Computed properties of Mg6SnP (Amm2)

The starting structure is that of Mg6SnBi (Amm2), with Bi replaced by P.

How was it computed?
We optimised the atoms and lattice with plane-wave PBEsol in VASP, keeping the symmetry. For comparison we relaxed it with the machine-learned potential PET-OMat-S.

Computing times, on virtual CPUs of a shared server
Method | k-points | One run
PBEsol (VASP) | 7×7×7 | 2.5 min on 2 CPUs
rSCAN (VASP) | 7×7×7 | 18 min on 1 CPU
PET-OMat-S | n/a | under 1 s on 1 CPU
One run is the wall time to compute the 8-atom cell from scratch, at fixed geometry with those k-points, plus any analysis of its bands, orbitals and charges, which differs between methods.

A machine-learned potential finds that this structure, once disturbed, distorts and gains at least 47 meV per atom. The density of states is a broadened average over interpolated bands, and can be 20% or more from the value at the Fermi level itself. The formation energy's elemental references include orthorhombic P.

Where are the atoms?
data_Mg6SnP
_symmetry_space_group_name_H-M 'Amm2'
_symmetry_Int_Tables_number 38
_cell_length_a 5.001
_cell_length_b 5.915
_cell_length_c 11.691
_cell_angle_alpha 90
_cell_angle_beta 90
_cell_angle_gamma 90
loop_
_atom_site_label
_atom_site_fract_x
_atom_site_fract_y
_atom_site_fract_z
Mg1 0 0.2582 0.098
Mg2 0 0 0.3275
Mg3 0.5 0.2493 0.42
Mg4 0.5 0 0.1767
P1 0.5 0 0.6045
Sn1 0 0 0.8555

What is known of its stability?
At 0 K, PET-OMat-S finds it unstable, with imaginary vibration at the zone centre (down to 72i cm⁻¹).

What does the calculation predict?
Property | PBEsol | PET-OMat-S
Formation energy (eV/atom) | −0.108 | −0.086
Volume per atom (Å³) | 21.61 | 22.25
Density of states at E_F (states/eV per atom) | 0.36 | n/a

It has no band gap in PBEsol. With 10×9×9 k-points in place of 7×7×7, PBEsol gives a density of states at E_F of 0.39 states/eV per atom.